Relaxed structures: RbF2

In RbF2, a fraction x of the Rb atoms was replaced by K. Every composition used one cell of 12 atoms with 4 of these sites, and the atoms and the lattice relaxed.

RbF2 (I4/mmm), relaxed in vdW-DF3-opt2 (Quantum ESPRESSO):
{"group": "I4/mmm", "cell": {"a": 3.887, "c": 7.369}, "sites": [["F", "4e", 0, 0, 0.3656], ["Rb", "2a", 0, 0, 0]]}

RbF2 (I4/mmm), relaxed in r2SCAN+D3(BJ)-ATM (our DFT code):
{"group": "I4/mmm", "cell": {"a": 3.873, "c": 7.386}, "sites": [["F", "4e", 0, 0, 0.3668], ["Rb", "2a", 0, 0, 0]]}

RbF2 (I4/mmm), relaxed in vdW-DF-cx (SIESTA):
{"group": "I4/mmm", "cell": {"a": 3.87, "c": 7.434}, "sites": [["F", "4e", 0, 0, 0.367], ["Rb", "2a", 0, 0, 0]]}

KRb3F8 (Immm), relaxed in PBEsol (our DFT code):
{"group": "Immm", "cell": {"a": 5.456, "b": 7.288, "c": 10.878}, "sites": [["F", "4g", 0, 0.3655, 0], ["F", "4h", 0, 0.3662, 0.5], ["F", "8l", 0, 0.1333, 0.2405], ["K", "2a", 0, 0, 0], ["Rb", "2c", 0, 0, 0.5], ["Rb", "4j", 0, 0.5, 0.2503]]}

KRb3F8 (Immm), relaxed in r2SCAN+D3(BJ)-ATM (our DFT code):
{"group": "Immm", "cell": {"a": 5.402, "b": 7.371, "c": 10.779}, "sites": [["F", "4g", 0, 0.3642, 0], ["F", "4h", 0, 0.3672, 0.5], ["F", "8l", 0, 0.1327, 0.2401], ["K", "2a", 0, 0, 0], ["Rb", "2c", 0, 0, 0.5], ["Rb", "4j", 0, 0.5, 0.2496]]}

KRbF4 (Cmmm), relaxed in r2SCAN (our DFT code):
{"group": "Cmmm", "cell": {"a": 5.354, "b": 7.364, "c": 5.347}, "sites": [["F", "4i", 0, 0.3652, 0], ["F", "4j", 0, 0.1322, 0.5], ["K", "2a", 0, 0, 0], ["Rb", "2c", 0, 0.5, 0.5]]}

KRbF4 (Cmmm), relaxed in PBEsol (our DFT code):
{"group": "Cmmm", "cell": {"a": 5.375, "b": 7.291, "c": 5.371}, "sites": [["F", "4i", 0, 0.3656, 0], ["F", "4j", 0, 0.1327, 0.5], ["K", "2a", 0, 0, 0], ["Rb", "2c", 0, 0.5, 0.5]]}

KRbF4 (Cmmm), relaxed in vdW-DF3-opt2 (Quantum ESPRESSO):
{"group": "Cmmm", "cell": {"a": 5.339, "b": 7.345, "c": 5.333}, "sites": [["F", "4i", 0, 0.3639, 0], ["F", "4j", 0, 0.1332, 0.5], ["K", "2a", 0, 0, 0], ["Rb", "2c", 0, 0.5, 0.5]]}

KRbF4 (Cmmm), relaxed in r2SCAN+D3(BJ)-ATM (our DFT code):
{"group": "Cmmm", "cell": {"a": 5.326, "b": 7.342, "c": 5.319}, "sites": [["F", "4i", 0, 0.3646, 0], ["F", "4j", 0, 0.1323, 0.5], ["K", "2a", 0, 0, 0], ["Rb", "2c", 0, 0.5, 0.5]]}

KRbF4 (Cmmm), relaxed in HSE06 (our DFT code):
{"group": "Cmmm", "cell": {"a": 5.455, "b": 7.488, "c": 5.445}, "sites": [["F", "4i", 0, 0.3685, 0], ["F", "4j", 0, 0.128, 0.5], ["K", "2a", 0, 0, 0], ["Rb", "2c", 0, 0.5, 0.5]]}

KRbF4 (Cmmm), relaxed in vdW-DF-cx (SIESTA):
{"group": "Cmmm", "cell": {"a": 5.336, "b": 7.451, "c": 5.331}, "sites": [["F", "4i", 0, 0.3663, 0], ["F", "4j", 0, 0.1317, 0.5], ["K", "2a", 0, 0, 0], ["Rb", "2c", 0, 0.5, 0.5]]}

K3RbF8 (Immm), relaxed in PBEsol (our DFT code):
{"group": "Immm", "cell": {"a": 5.279, "b": 7.344, "c": 10.506}, "sites": [["F", "4g", 0, 0.1326, 0], ["F", "4h", 0, 0.1317, 0.5], ["F", "8l", 0, 0.3671, 0.2403], ["K", "2d", 0, 0.5, 0], ["K", "4i", 0, 0, 0.2514], ["Rb", "2b", 0, 0.5, 0.5]]}

K3RbF8 (Immm), relaxed in r2SCAN+D3(BJ)-ATM (our DFT code):
{"group": "Immm", "cell": {"a": 5.229, "b": 7.345, "c": 10.416}, "sites": [["F", "4g", 0, 0.1314, 0], ["F", "4h", 0, 0.1345, 0.5], ["F", "8l", 0, 0.3656, 0.2595], ["K", "2b", 0, 0.5, 0.5], ["K", "4i", 0, 0, 0.2498], ["Rb", "2d", 0, 0.5, 0]]}

K3RbF8 (Immm), relaxed in HSE06 (our DFT code):
{"group": "Immm", "cell": {"a": 5.357, "b": 7.519, "c": 10.647}, "sites": [["F", "4g", 0, 0.129, 0], ["F", "4h", 0, 0.1271, 0.5], ["F", "8l", 0, 0.3701, 0.2393], ["K", "2d", 0, 0.5, 0], ["K", "4i", 0, 0, 0.251], ["Rb", "2b", 0, 0.5, 0.5]]}

KF2 (I4/mmm), relaxed in vdW-DF3-opt2 (Quantum ESPRESSO):
{"group": "I4/mmm", "cell": {"a": 3.627, "c": 7.359}, "sites": [["F", "4e", 0, 0, 0.3658], ["K", "2a", 0, 0, 0]]}

KF2 (I4/mmm), relaxed in r2SCAN+D3(BJ)-ATM (our DFT code):
{"group": "I4/mmm", "cell": {"a": 3.62, "c": 7.339}, "sites": [["F", "4e", 0, 0, 0.3665], ["K", "2a", 0, 0, 0]]}
